Relaxed structures: Pt3ZrTeSe7

In Pt3ZrTeSe7, one Se atom in 21 (site 7 of 7) was replaced by P, S or Br. All runs used one cell of 36 atoms, in which the atoms and the lattice relaxed.

Pt3ZrTeSe7 (P3m1), relaxed in HSE06+D3(BJ):
{"group": "P3m1", "cell": {"a": 3.746, "c": 20.674}, "sites": [["Pt", "1a", 0, 0, 0.0054], ["Pt", "1a", 0, 0, 0.2342], ["Pt", "1a", 0, 0, 0.7616], ["Se", "1b", "1/3", "2/3", 0.0662], ["Se", "1b", "1/3", "2/3", 0.2951], ["Se", "1b", "1/3", "2/3", 0.5725], ["Se", "1c", "2/3", "1/3", 0.1742], ["Se", "1c", "2/3", "1/3", 0.4204], ["Se", "1c", "2/3", "1/3", 0.6984], ["Se", "1c", "2/3", "1/3", 0.9452], ["Te", "1b", "1/3", "2/3", 0.8301], ["Zr", "1a", 0, 0, 0.4967]]}

P substituting for Se (site 7 of 7) in Pt3ZrTeSe7 (P3m1), 1 in 21, relaxed in r2SCAN+D3(BJ):
{"group": "P31m", "cell": {"a": 6.549, "c": 21.616}, "sites": [["P", "1a", 0, 0, 0.9503], ["Pt", "3c", 0, 0.6657, 0.7652], ["Pt", "3c", 0, 0.6665, 0.2332], ["Pt", "3c", 0, 0.6734, 0.0004], ["Se", "1a", 0, 0, 0.1753], ["Se", "1a", 0, 0, 0.4251], ["Se", "1a", 0, 0, 0.7039], ["Se", "2b", "1/3", "2/3", 0.1749], ["Se", "2b", "1/3", "2/3", 0.425], ["Se", "2b", "1/3", "2/3", 0.7037], ["Se", "2b", "1/3", "2/3", 0.9431], ["Se", "3c", 0, 0.3273, 0.0599], ["Se", "3c", 0, 0.3324, 0.2922], ["Se", "3c", 0, 0.3334, 0.5705], ["Te", "3c", 0, 0.3302, 0.8313], ["Zr", "3c", 0, 0.6667, 0.4979]]}

P substituting for Se (site 7 of 7) in Pt3ZrTeSe7 (P3m1), 1 in 21, relaxed in rVV10:
{"group": "P31m", "cell": {"a": 6.677, "c": 21.781}, "sites": [["P", "1a", 0, 0, 0.9518], ["Pt", "3c", 0, 0.6658, 0.7609], ["Pt", "3c", 0, 0.6664, 0.2361], ["Pt", "3c", 0, 0.6744, 0.0022], ["Se", "1a", 0, 0, 0.1769], ["Se", "1a", 0, 0, 0.4243], ["Se", "1a", 0, 0, 0.6988], ["Se", "2b", "1/3", "2/3", 0.1767], ["Se", "2b", "1/3", "2/3", 0.4242], ["Se", "2b", "1/3", "2/3", 0.6986], ["Se", "2b", "1/3", "2/3", 0.9436], ["Se", "3c", 0, 0.3277, 0.0629], ["Se", "3c", 0, 0.3323, 0.296], ["Se", "3c", 0, 0.3334, 0.5702], ["Te", "3c", 0, 0.3308, 0.8284], ["Zr", "3c", 0, 0.6667, 0.4973]]}

P substituting for Se (site 7 of 7) in Pt3ZrTeSe7 (P3m1), 1 in 21, relaxed in HSE06+D3(BJ):
{"group": "P31m", "cell": {"a": 6.482, "c": 20.475}, "sites": [["P", "1a", 0, 0, 0.948], ["Pt", "3c", 0, 0.6653, 0.7649], ["Pt", "3c", 0, 0.6663, 0.2325], ["Pt", "3c", 0, 0.6724, 0.0017], ["Se", "1a", 0, 0, 0.1721], ["Se", "1a", 0, 0, 0.4207], ["Se", "1a", 0, 0, 0.7015], ["Se", "2b", "1/3", "2/3", 0.1716], ["Se", "2b", "1/3", "2/3", 0.4206], ["Se", "2b", "1/3", "2/3", 0.7012], ["Se", "2b", "1/3", "2/3", 0.9422], ["Se", "3c", 0, 0.3281, 0.0633], ["Se", "3c", 0, 0.3323, 0.2939], ["Se", "3c", 0, 0.3333, 0.5741], ["Te", "3c", 0, 0.329, 0.8342], ["Zr", "3c", 0, 0.6667, 0.4976]]}

S substituting for Se (site 7 of 7) in Pt3ZrTeSe7 (P3m1), 1 in 21, relaxed in r2SCAN+D3(BJ):
{"group": "P31m", "cell": {"a": 6.523, "c": 22.164}, "sites": [["Pt", "3c", 0, 0.6662, 0.7584], ["Pt", "3c", 0, 0.6667, 0.2373], ["Pt", "3c", 0, 0.6709, 0.0056], ["S", "1a", 0, 0, 0.954], ["Se", "1a", 0, 0, 0.18], ["Se", "1a", 0, 0, 0.4248], ["Se", "1a", 0, 0, 0.6983], ["Se", "2b", "1/3", "2/3", 0.1802], ["Se", "2b", "1/3", "2/3", 0.4248], ["Se", "2b", "1/3", "2/3", 0.6981], ["Se", "2b", "1/3", "2/3", 0.9481], ["Se", "3c", 0, 0.3333, 0.5674], ["Se", "3c", 0, 0.3335, 0.2952], ["Se", "3c", 0, 0.3372, 0.063], ["Te", "3c", 0, 0.3325, 0.8237], ["Zr", "3c", 0, 0.6667, 0.4963]]}

S substituting for Se (site 7 of 7) in Pt3ZrTeSe7 (P3m1), 1 in 21, relaxed in rVV10:
{"group": "P31m", "cell": {"a": 6.664, "c": 21.983}, "sites": [["Pt", "3c", 0, 0.666, 0.7585], ["Pt", "3c", 0, 0.6668, 0.2376], ["Pt", "3c", 0, 0.6714, 0.0046], ["S", "1a", 0, 0, 0.9515], ["Se", "1a", 0, 0, 0.1784], ["Se", "1a", 0, 0, 0.4239], ["Se", "1a", 0, 0, 0.6968], ["Se", "2b", "1/3", "2/3", 0.1786], ["Se", "2b", "1/3", "2/3", 0.424], ["Se", "2b", "1/3", "2/3", 0.6965], ["Se", "2b", "1/3", "2/3", 0.9455], ["Se", "3c", 0, 0.3334, 0.5691], ["Se", "3c", 0, 0.3336, 0.2972], ["Se", "3c", 0, 0.3378, 0.064], ["Te", "3c", 0, 0.3325, 0.8256], ["Zr", "3c", 0, 0.6666, 0.4967]]}

S substituting for Se (site 7 of 7) in Pt3ZrTeSe7 (P3m1), 1 in 21, relaxed in HSE06+D3(BJ):
{"group": "P31m", "cell": {"a": 6.473, "c": 20.645}, "sites": [["Pt", "3c", 0, 0.6658, 0.7626], ["Pt", "3c", 0, 0.6668, 0.2338], ["Pt", "3c", 0, 0.6713, 0.004], ["S", "1a", 0, 0, 0.9491], ["Se", "1a", 0, 0, 0.1732], ["Se", "1a", 0, 0, 0.4202], ["Se", "1a", 0, 0, 0.6995], ["Se", "2b", "1/3", "2/3", 0.1735], ["Se", "2b", "1/3", "2/3", 0.4203], ["Se", "2b", "1/3", "2/3", 0.6991], ["Se", "2b", "1/3", "2/3", 0.9439], ["Se", "3c", 0, 0.3333, 0.573], ["Se", "3c", 0, 0.3335, 0.295], ["Se", "3c", 0, 0.3374, 0.0647], ["Te", "3c", 0, 0.332, 0.8315], ["Zr", "3c", 0, 0.6666, 0.4969]]}

Br substituting for Se (site 7 of 7) in Pt3ZrTeSe7 (P3m1), 1 in 21, relaxed in r2SCAN+D3(BJ):
{"group": "P31m", "cell": {"a": 6.541, "c": 22.466}, "sites": [["Br", "1a", 0, 0, 0.947], ["Pt", "3c", 0, 0.6597, 0.0154], ["Pt", "3c", 0, 0.6654, 0.2386], ["Pt", "3c", 0, 0.6668, 0.752], ["Se", "1a", 0, 0, 0.1816], ["Se", "1a", 0, 0, 0.4233], ["Se", "1a", 0, 0, 0.6928], ["Se", "2b", "1/3", "2/3", 0.1828], ["Se", "2b", "1/3", "2/3", 0.4235], ["Se", "2b", "1/3", "2/3", 0.693], ["Se", "2b", "1/3", "2/3", 0.9583], ["Se", "3c", 0, 0.3294, 0.0713], ["Se", "3c", 0, 0.3329, 0.2955], ["Se", "3c", 0, 0.3333, 0.5636], ["Te", "3c", 0, 0.3347, 0.8165], ["Zr", "3c", 0, 0.6666, 0.4938]]}

Br substituting for Se (site 7 of 7) in Pt3ZrTeSe7 (P3m1), 1 in 21, relaxed in rVV10:
{"group": "P31m", "cell": {"a": 6.68, "c": 22.27}, "sites": [["Br", "1a", 0, 0, 0.9417], ["Pt", "3c", 0, 0.6594, 0.0126], ["Pt", "3c", 0, 0.6652, 0.2397], ["Pt", "3c", 0, 0.6669, 0.7527], ["Se", "1a", 0, 0, 0.1805], ["Se", "1a", 0, 0, 0.4231], ["Se", "1a", 0, 0, 0.6917], ["Se", "2b", "1/3", "2/3", 0.182], ["Se", "2b", "1/3", "2/3", 0.4233], ["Se", "2b", "1/3", "2/3", 0.6921], ["Se", "2b", "1/3", "2/3", 0.9538], ["Se", "3c", 0, 0.3277, 0.0705], ["Se", "3c", 0, 0.3325, 0.2982], ["Se", "3c", 0, 0.3332, 0.566], ["Te", "3c", 0, 0.3356, 0.819], ["Zr", "3c", 0, 0.6664, 0.4949]]}

Br substituting for Se (site 7 of 7) in Pt3ZrTeSe7 (P3m1), 1 in 21, relaxed in HSE06+D3(BJ):
{"group": "P31m", "cell": {"a": 6.49, "c": 20.966}, "sites": [["Br", "1a", 0, 0, 0.9432], ["Pt", "3c", 0, 0.6593, 0.0119], ["Pt", "3c", 0, 0.6653, 0.2364], ["Pt", "3c", 0, 0.6672, 0.7561], ["Se", "1a", 0, 0, 0.176], ["Se", "1a", 0, 0, 0.4194], ["Se", "1a", 0, 0, 0.6936], ["Se", "2b", "1/3", "2/3", 0.1776], ["Se", "2b", "1/3", "2/3", 0.4198], ["Se", "2b", "1/3", "2/3", 0.6942], ["Se", "2b", "1/3", "2/3", 0.9518], ["Se", "3c", 0, 0.3293, 0.0712], ["Se", "3c", 0, 0.333, 0.2963], ["Se", "3c", 0, 0.3332, 0.5696], ["Te", "3c", 0, 0.3361, 0.8241], ["Zr", "3c", 0, 0.6665, 0.4949]]}
